Relaxed structures: Zr3TaTe8

Sheets with different numbers of (0001) layers were taken from layered Zr3TaTe8, stacked as in the bulk. Each sheet stands free in vacuum, and its atoms and in-plane lattice relaxed.

A sheet of Zr3TaTe8 (R-3m), 1 layer, relaxed in r2SCAN+D3(BJ):
12
Lattice="7.8112 0 0 -3.9056 6.7647 0 0 0 16.6974" pbc="T T F"
Te 1.953 1.127 6.533
Te 5.858 1.187 6.572
Te -0.052 4.48 6.572
Te 3.957 4.48 6.572
Zr 0 0 8.349
Zr 3.906 0 8.349
Ta -1.953 3.382 8.349
Zr 1.953 3.382 8.349
Te -0.052 2.285 10.125
Te 3.957 2.285 10.125
Te -1.953 5.577 10.125
Te 1.953 5.637 10.164

A sheet of Zr3TaTe8 (R-3m), 1 layer, relaxed in rVV10:
12
Lattice="7.872 0 0 -3.936 6.8174 0 0 0 16.6974" pbc="T T F"
Te 1.968 1.136 6.504
Te 5.904 1.192 6.541
Te -0.048 4.517 6.541
Te 3.984 4.517 6.541
Zr 0 0 8.349
Zr 3.936 0 8.349
Ta -1.968 3.409 8.349
Zr 1.968 3.409 8.349
Te -0.048 2.3 10.157
Te 3.984 2.3 10.157
Te -1.968 5.626 10.157
Te 1.968 5.681 10.194

A sheet of Zr3TaTe8 (R-3m), 2 layers, relaxed in r2SCAN+D3(BJ):
24
Lattice="7.7991 0 0 -3.8996 6.7542 0 0 0 23.7201" pbc="T T F"
Te 1.95 1.126 6.532
Te 5.849 1.187 6.573
Te -0.053 4.472 6.573
Te 3.953 4.472 6.573
Zr 0 0 8.35
Zr 3.9 0 8.35
Ta -1.95 3.377 8.358
Zr 1.95 3.377 8.35
Te -0.05 2.28 10.129
Te 3.95 2.28 10.129
Te -1.95 5.57 10.129
Te 1.95 5.629 10.166
Te -1.95 3.377 13.555
Te 1.95 3.435 13.591
Te 0.05 6.725 13.591
Te 3.849 6.725 13.591
Zr 0 2.251 15.37
Zr 3.9 2.251 15.37
Zr -1.95 5.628 15.37
Ta 1.95 5.629 15.362
Te 5.849 1.064 17.147
Te 0.053 4.533 17.147
Te 3.847 4.533 17.147
Te 1.95 1.126 17.188

A sheet of Zr3TaTe8 (R-3m), 2 layers, relaxed in rVV10:
24
Lattice="7.8672 0 0 -3.9336 6.8132 0 0 0 23.7201" pbc="T T F"
Te 1.967 1.136 6.493
Te 5.9 1.193 6.532
Te -0.05 4.513 6.532
Te 3.984 4.513 6.532
Zr 0 0 8.34
Zr 3.934 0 8.34
Zr 1.967 3.407 8.34
Ta -1.967 3.407 8.352
Te -0.045 2.297 10.153
Te 3.979 2.297 10.153
Te -1.967 5.625 10.153
Te 1.967 5.678 10.187
Te -1.967 3.407 13.533
Te 1.967 3.459 13.568
Te 0.045 6.787 13.568
Te 3.888 6.787 13.568
Zr 0 2.271 15.381
Zr 3.934 2.271 15.381
Zr -1.967 5.677 15.381
Ta 1.967 5.678 15.368
Te 1.967 1.136 17.228
Te 5.9 1.078 17.188
Te 0.05 4.571 17.188
Te 3.884 4.571 17.188
